Computed properties of HfZr3Si4Se4 (I4mm)

HfZr3Si4Se4 was derived from ZrSiTe (P4/nmm) by replacing Te by Se, then replacing 25% of the Zr by Hf in an ordered pattern.

Method
PBEsol: plane-wave DFT (VASP), gave the structure
PET-OMAD-S+D3(BJ): machine-learned potential, relaxed for itself

Computing times, on virtual CPUs of a shared server
Method | k-points | One run
PBEsol (VASP) | 5×5×5 | 2.6 min on 1 CPU
PET-OMAD-S+D3(BJ) | n/a | under 1 s on 1 CPU
One run is the wall time to compute the 12-atom cell from scratch, at fixed geometry with those k-points, plus any analysis of its bands, orbitals and charges, which differs between methods.

Structure
{"space_group": "I4mm (No. 107)", "abc_angstrom": [5.055, 5.055, 16.856], "angles": [90, 90, 90], "sites": [["Si", "8c", 0.2497, 0.2497, 0.4996], ["Hf", "2a", 0, 0, 0.373], ["Zr", "2a", 0, 0, 0.8727], ["Zr", "4b", 0, 0.5, 0.1272], ["Se", "4b", 0, 0.5, 0.3115], ["Se", "2a", 0, 0, 0.6889], ["Se", "2a", 0, 0, 0.1896]]}

Properties
Formation energy (eV/atom): PBEsol gives −1.153, PET-OMAD-S+D3(BJ) gives −1.242
Volume per atom (Å³): PBEsol gives 17.94, PET-OMAD-S+D3(BJ) gives 17.19
Bulk modulus (GPa): PET-OMAD-S+D3(BJ) gives 124

It has no band gap in PBEsol.

Stability
At 0 K, PET-OMAD-S+D3(BJ) finds no imaginary vibration in a supercell of 48 atoms.